Monoclinic Hf2S3Se from first principles

The starting structure is that of HfS2 (P-3m1), with 1/4 of the S replaced by Se in one ordered arrangement.

Method
HSE06+D3: hybrid DFT (VASP), gave the structure
r2SCAN+D3(BJ): meta-GGA DFT (our DFT code), relaxed for itself
r2SCAN+rVV10: meta-GGA DFT (VASP), at the HSE06+D3 geometry

Computing times, on virtual CPUs of a shared AMD EPYC server
Method | k-points | One run
HSE06+D3 (VASP) | 3×5×2 | not given
r2SCAN+D3(BJ) (our DFT code) | 4×7×2 | 71 s on 1 CPU
r2SCAN+rVV10 (VASP) | 4×7×2 | not given
MGGAC (VASP) | 4×7×2 | not given
HISS (our DFT code) | 3×5×2 | 78 s on 2 CPUs
One run is the wall time to compute the 12-atom cell from scratch, at fixed geometry with those k-points, plus any analysis of its bands, orbitals and charges, which differs between methods. Semilocal runs correct the energies, forces and stresses of HSE06+D3 (VASP) and HISS (our DFT code) for a coarse k-mesh, and a single run's time leaves them out.

The formation energy's elemental references include the S8 molecule. HSE06+D3 (VASP): In tests on layered crystals, this functional mostly had a layer's own lattice within 1%, but put the layers 2 to 3% too far apart. The HSE06+D3 k-mesh is coarse, which can put its gap about 0.05 eV off.

Structure
data_Hf2S3Se
_symmetry_space_group_name_H-M 'P21/m'
_symmetry_Int_Tables_number 11
_cell_length_a 6.312
_cell_length_b 3.645
_cell_length_c 12.267
_cell_angle_alpha 90
_cell_angle_beta 90.49
_cell_angle_gamma 90
loop_
_atom_site_label
_atom_site_fract_x
_atom_site_fract_y
_atom_site_fract_z
S1 0.9175 0.25 0.1283
S2 0.0889 0.75 0.3601
S3 0.4193 0.75 0.1296
Se1 0.5895 0.25 0.3751
Hf1 0.2516 0.25 0.2444
Hf2 0.244 0.25 0.7567

Properties
Band gap (eV): HSE06+D3 gives 1.58, r2SCAN+D3(BJ) gives 1.16, r2SCAN+rVV10 gives 1.15
Formation energy (eV/atom): r2SCAN+D3(BJ) gives −1.805
Volume per atom (Å³): HSE06+D3 gives 23.52, r2SCAN+D3(BJ) gives 23.16
Harmonic-mean hole mass (m_e): r2SCAN+D3(BJ) gives 0.33, r2SCAN+rVV10 gives 0.33

In HSE06+D3 the gap is nearly direct; the valence edge is mainly Se p and S p. Local-orbital LDA in the program GPAW disagrees on the band gap, giving 0.63 eV. LDA in the program GPAW disagrees on the band gap, giving 0.68 eV.

Stability
At 0 K, rVV10 in our DFT code finds no imaginary vibration at the zone centre.